Relaxed structures: HfMoN2

One point defect at a time was put into HfMoN2: Mo vacancy; N interstitial; O interstitial. The perfect cell has 36 atoms. Its lattice was held, and the atoms relaxed.

A neutral Mo vacancy in HfMoN2 (P-6m2), 36-atom cell, relaxed in PBEsol (Quantum ESPRESSO):
{"group": "R3m", "cell": {"a": 8.925, "c": 16.509}, "sites": [["Hf", "9b", 0.2193, 0.1096, 0.728], ["Hf", "9b", 0.2193, 0.1097, 0.0491], ["Hf", "9b", 0.2219, 0.111, 0.3897], ["Mo", "3a", 0, 0, 0.2217], ["Mo", "3a", 0, 0, 0.5568], ["Mo", "18c", 0.0026, 0.3348, 0.8889], ["N", "9b", 0.0934, 0.5467, 0.474], ["N", "9b", 0.0963, 0.5482, 0.6348], ["N", "9b", 0.1099, 0.2199, 0.142], ["N", "9b", 0.1104, 0.5552, 0.1451], ["N", "9b", 0.1104, 0.2209, 0.6354], ["N", "9b", 0.1106, 0.2213, 0.3015]]}

A neutral N interstitial in HfMoN2 (P-6m2), 36-atom cell, relaxed in PBEsol (Quantum ESPRESSO):
37
Lattice="4.4626 -2.5765 5.5031 0 -5.1529 -5.5031 4.4626 2.5765 -5.5031" pbc="T T T"
N 4.407 -2.56 -9.713
N 5.37 -0.335 -6.923
N 4.42 -2.669 -6.818
Mo 3.006 -3.457 -5.474
Mo 5.943 -3.441 -5.538
Mo 4.233 -0.992 -5.464
N 5.9 -0.029 -4.252
N 3.103 -5.143 -4.18
N 5.962 -5.146 -4.197
N 4.483 -2.656 -4.186
N 1.483 -2.579 -4.172
N 7.424 -2.632 -4.21
N 2.917 0.058 -4.186
Hf 1.48 -4.346 -2.818
Hf 3.05 -1.674 -2.804
Hf 5.951 -1.702 -2.792
Hf 4.476 0.852 -2.792
Hf 4.458 -4.302 -2.705
Hf 7.424 -4.302 -2.742
N 5.94 -5.159 -1.317
N 2.911 -5.147 -1.325
N 4.535 -2.564 -1.297
N 7.336 -2.567 -1.315
N 5.967 0.01 -1.33
N 3.022 0.056 -1.297
N 2.039 -2.258 -1.103
Mo 4.425 -6.033 -0.03
Mo 5.947 -3.397 0.029
Mo 7.429 -0.862 -0.035
Mo 4.519 -0.826 -0.036
Mo 3.185 -3.454 0.105
Mo 1.576 -0.668 0.105
N 4.535 -2.47 1.323
Hf 4.414 -4.275 2.685
Hf 2.954 -1.73 2.722
Hf 5.941 -1.718 2.798
N 4.436 -2.635 4.178

A neutral O interstitial in HfMoN2 (P-6m2), 36-atom cell, relaxed in PBEsol (Quantum ESPRESSO):
{"group": "R3m", "cell": {"a": 8.925, "c": 16.509}, "sites": [["Hf", "9b", 0.2113, 0.4227, 0.7233], ["Hf", "9b", 0.22, 0.4399, 0.0569], ["Hf", "9b", 0.2205, 0.441, 0.39], ["Mo", "3a", 0, 0, 0.2243], ["Mo", "3a", 0, 0, 0.5538], ["Mo", "3a", 0, 0, 0.8889], ["Mo", "18c", 0.0039, 0.3363, 0.2242], ["N", "9b", 0.0997, 0.5498, 0.6303], ["N", "9b", 0.102, 0.551, 0.8166], ["N", "9b", 0.1079, 0.2159, 0.6336], ["N", "9b", 0.1092, 0.2184, 0.3034], ["N", "9b", 0.11, 0.22, 0.8123], ["N", "9b", 0.1106, 0.5553, 0.1439], ["O", "3a", 0, 0, 0.0561]]}
